Relaxed structures: Ca2Pt2In

Films of Ca2Pt2In with (100) faces were cut to different thicknesses. Each has the bulk's composition, and bare surfaces. The in-plane lattice was held at the bulk's, and all atoms relaxed.

The (100) surface of Ca2Pt2In (C2/c), 4.8 Å film, relaxed in r2SCAN:
10
Lattice="5.6868 0 0 0 8.1395 0 0 0 15.8743" pbc="T T F"
Ca 1.911 1.954 6.449
Ca 3.776 6.024 6.449
Pt 4.659 3.17 6.821
Pt 1.028 7.24 6.821
In 4.816 0.754 7.937
In 0.87 4.823 7.937
Pt 1.028 2.407 9.053
Pt 4.659 6.476 9.053
Ca 3.776 3.622 9.425
Ca 1.911 7.692 9.425

The (100) surface of Ca2Pt2In (C2/c), 4.8 Å film, relaxed in PBEsol:
10
Lattice="5.6359 0 0 0 8.1132 0 0 0 15.8743" pbc="T T F"
Ca 1.885 1.945 6.446
Ca 3.751 6.001 6.446
Pt 4.614 3.172 6.856
Pt 1.022 7.229 6.856
In 4.737 0.751 7.937
In 0.899 4.808 7.937
Pt 1.022 2.387 9.018
Pt 4.614 6.443 9.018
Ca 3.751 3.614 9.428
Ca 1.885 7.67 9.428

The (100) surface of Ca2Pt2In (C2/c), 9.7 Å film, relaxed in r2SCAN:
20
Lattice="5.6868 0 0 0 8.1395 0 0 0 20.7061" pbc="T T F"
Ca 1.884 2.018 6.362
Ca 3.803 6.088 6.362
Pt 4.644 3.204 6.739
Pt 1.043 7.274 6.739
In 4.872 0.774 7.82
In 0.815 4.844 7.82
Pt 0.821 2.516 9.256
Ca 3.648 3.639 9.345
Pt 4.866 6.586 9.256
Ca 2.039 7.709 9.345
Ca 4.882 0.656 11.362
Pt 2.023 1.779 11.45
Ca 0.805 4.726 11.362
Pt 3.664 5.849 11.45
In 3.658 3.521 12.887
In 2.029 7.591 12.887
Pt 3.887 1.091 13.967
Pt 1.8 5.161 13.967
Ca 0.959 2.278 14.344
Ca 4.728 6.347 14.344

The (100) surface of Ca2Pt2In (C2/c), 9.7 Å film, relaxed in PBEsol:
20
Lattice="5.6359 0 0 0 8.1132 0 0 0 20.7061" pbc="T T F"
Ca 1.856 1.995 6.421
Ca 3.779 6.052 6.421
Pt 4.608 3.191 6.797
Pt 1.028 7.247 6.797
In 4.79 0.761 7.846
In 0.846 4.817 7.846
Pt 0.804 2.493 9.258
Pt 4.831 6.55 9.258
Ca 3.618 3.624 9.373
Ca 2.018 7.681 9.373
Ca 4.836 0.657 11.333
Ca 0.8 4.714 11.333
Pt 2.014 1.788 11.448
Pt 3.622 5.845 11.448
In 3.664 3.521 12.86
In 1.972 7.577 12.86
Pt 3.846 1.091 13.909
Pt 1.79 5.147 13.909
Ca 0.961 2.286 14.285
Ca 4.674 6.343 14.285

The (100) surface of Ca2Pt2In (C2/c), 14.5 Å film, relaxed in r2SCAN:
30
Lattice="5.6868 0 0 0 8.1395 0 0 0 25.538" pbc="T T F"
Ca 1.885 2.03 6.33
Ca 3.802 6.1 6.33
Pt 4.65 3.214 6.716
Pt 1.037 7.284 6.716
In 4.867 0.787 7.793
In 0.82 4.857 7.793
Pt 0.825 2.522 9.253
Ca 3.655 3.664 9.303
Pt 4.861 6.592 9.253
Ca 2.032 7.733 9.303
Ca 4.858 0.692 11.292
Ca 0.829 4.762 11.292
Pt 2.057 1.822 11.454
Pt 3.629 5.892 11.454
In 3.707 3.542 12.769
In 1.98 7.612 12.769
Pt 3.629 1.192 14.084
Pt 2.057 5.262 14.084
Ca 0.829 2.322 14.246
Ca 4.858 6.392 14.246
Ca 3.655 3.42 16.235
Ca 2.032 7.49 16.235
Pt 4.861 0.492 16.285
Pt 0.825 4.562 16.285
In 0.82 2.227 17.745
In 4.867 6.297 17.745
Pt 4.65 3.869 18.822
Pt 1.037 7.939 18.822
Ca 3.802 0.984 19.208
Ca 1.885 5.054 19.208

The (100) surface of Ca2Pt2In (C2/c), 14.5 Å film, relaxed in PBEsol:
30
Lattice="5.6359 0 0 0 8.1132 0 0 0 25.538" pbc="T T F"
Ca 1.856 1.997 6.428
Ca 3.78 6.054 6.428
Pt 4.616 3.191 6.809
Pt 1.02 7.247 6.809
In 4.783 0.763 7.854
In 0.853 4.82 7.854
Pt 0.803 2.492 9.284
Pt 4.833 6.549 9.284
Ca 3.623 3.639 9.366
Ca 2.013 7.696 9.366
Ca 4.81 0.681 11.31
Ca 0.826 4.738 11.31
Pt 2.043 1.818 11.474
Pt 3.592 5.875 11.474
In 3.7 3.531 12.769
In 1.936 7.587 12.769
Pt 3.592 1.186 14.064
Pt 2.043 5.243 14.064
Ca 0.826 2.323 14.228
Ca 4.81 6.38 14.228
Ca 3.623 3.422 16.172
Ca 2.013 7.478 16.172
Pt 4.833 0.512 16.254
Pt 0.803 4.569 16.254
In 0.853 2.241 17.684
In 4.783 6.298 17.684
Pt 4.616 3.87 18.729
Pt 1.02 7.927 18.729
Ca 3.78 1.007 19.11
Ca 1.856 5.064 19.11

The (100) surface of Ca2Pt2In (C2/c), 19.3 Å film, relaxed in r2SCAN:
40
Lattice="5.6868 0 0 0 8.1395 0 0 0 30.3699" pbc="T T F"
Ca 1.887 2.028 6.316
Ca 3.8 6.098 6.316
Pt 4.659 3.213 6.693
Pt 1.028 7.282 6.693
In 4.861 0.786 7.772
In 0.826 4.856 7.772
Pt 0.826 2.52 9.229
Pt 4.861 6.59 9.229
Ca 3.657 3.662 9.28
Ca 2.029 7.731 9.28
Ca 4.857 0.691 11.265
Ca 0.83 4.761 11.265
Pt 2.062 1.822 11.431
Pt 3.625 5.892 11.431
In 3.709 3.541 12.741
In 1.978 7.611 12.741
Pt 3.635 1.185 14.078
Pt 2.052 5.255 14.078
Ca 0.842 2.342 14.195
Ca 4.845 6.412 14.195
Ca 3.685 3.46 16.175
Ca 2.002 7.53 16.175
Pt 4.895 0.548 16.291
Pt 0.792 4.618 16.291
In 0.866 2.261 17.629
In 4.821 6.331 17.629
Pt 4.905 3.98 18.939
Pt 0.782 8.05 18.939
Ca 3.673 1.042 19.105
Ca 2.014 5.111 19.105
Ca 0.814 2.141 21.09
Pt 3.669 3.282 21.141
Ca 4.873 6.211 21.09
Pt 2.017 7.352 21.141
In 3.669 0.947 22.598
In 2.017 5.016 22.598
Pt 1.816 2.59 23.677
Pt 3.871 6.66 23.677
Ca 4.73 3.774 24.054
Ca 0.957 7.844 24.054

The (100) surface of Ca2Pt2In (C2/c), 19.3 Å film, relaxed in PBEsol:
40
Lattice="5.6359 0 0 0 8.1132 0 0 0 30.3699" pbc="T T F"
Ca 1.859 1.99 6.437
Ca 3.777 6.046 6.437
Pt 4.622 3.182 6.809
Pt 1.014 7.239 6.809
In 4.781 0.757 7.859
In 0.855 4.813 7.859
Pt 0.805 2.484 9.286
Pt 4.831 6.541 9.286
Ca 3.626 3.63 9.369
Ca 2.01 7.686 9.369
Ca 4.809 0.673 11.312
Ca 0.827 4.73 11.312
Pt 2.045 1.81 11.477
Pt 3.591 5.867 11.477
In 3.697 3.523 12.771
In 1.939 7.58 12.771
Pt 3.598 1.176 14.086
Pt 2.038 5.232 14.086
Ca 0.837 2.333 14.208
Ca 4.798 6.389 14.208
Ca 3.655 3.451 16.162
Ca 1.981 7.508 16.162
Pt 4.856 0.552 16.284
Pt 0.78 4.608 16.284
In 0.879 2.261 17.599
In 4.757 6.317 17.599
Pt 4.863 3.974 18.893
Pt 0.773 8.031 18.893
Ca 3.644 1.054 19.058
Ca 1.991 5.11 19.058
Ca 0.808 2.154 21.001
Ca 4.828 6.211 21.001
Pt 3.623 3.3 21.084
Pt 2.013 7.356 21.084
In 3.673 0.971 22.511
In 1.963 5.027 22.511
Pt 1.804 2.602 23.561
Pt 3.832 6.658 23.561
Ca 4.677 3.794 23.933
Ca 0.959 7.851 23.933
